Crystal record: NbW3S8 (Cm)

The starting structure is that of WS2 (R3m), with 1/4 of the W replaced by Nb in one ordered arrangement.

Method
VASP relaxed the cell in PBE+D3(BJ), with PBE PAW potentials (S, Nb_sv, W_sv), a 450 eV cutoff, Gaussian smearing of 0.1 eV.

Computing times, on virtual CPUs of a shared server
Method | k-points | Work | Runs | Total CPU time
PBE+D3(BJ) (VASP) | 3×10×1 or 10×10×3 | 3 cells of 12 to 24 atoms, relaxed | 15 | 3.1 h
r2SCAN+rVV10 (VASP) | 3×10×1 or 10×10×3 | 3 cells of 12 to 24 atoms, fixed geometry | 3 | 7.5 h
This crystal was computed as one of a series. A total includes any relaxation, mostly from another method's geometry, and further runs for band edges, spin states, other properties or references, whose cells and meshes can differ.

The formation energy's elemental references include the S8 molecule.

Structure
{"space_group": "Cm (No. 8)", "abc_angstrom": [11.974, 3.198, 11.094], "angles": [90, 98.87, 90], "sites": [["S", "2a", 0.1324, 0, 0.852], ["S", "2a", 0.8703, 0, 0.808], ["S", "2a", 0.6327, 0, 0.6031], ["S", "2a", 0.3698, 0, 0.5596], ["S", "2a", 0.1324, 0, 0.3562], ["S", "2a", 0.8692, 0, 0.3127], ["S", "2a", 0.6342, 0, 0.1104], ["S", "2a", 0.3675, 0, 0.0659], ["Nb", "2a", 0.0007, 0, 0.0027], ["W", "2a", 0.5013, 0, 0.7467], ["W", "2a", 0.001, 0, 0.4992], ["W", "2a", 0.5006, 0, 0.2523]]}

Properties
Property | PBE+D3(BJ)
Formation energy (eV/atom) | −1.003
Volume per atom (Å³) | 17.49

It has no band gap in PBE+D3(BJ), and the states at the Fermi level are mainly W d, Nb d and S p.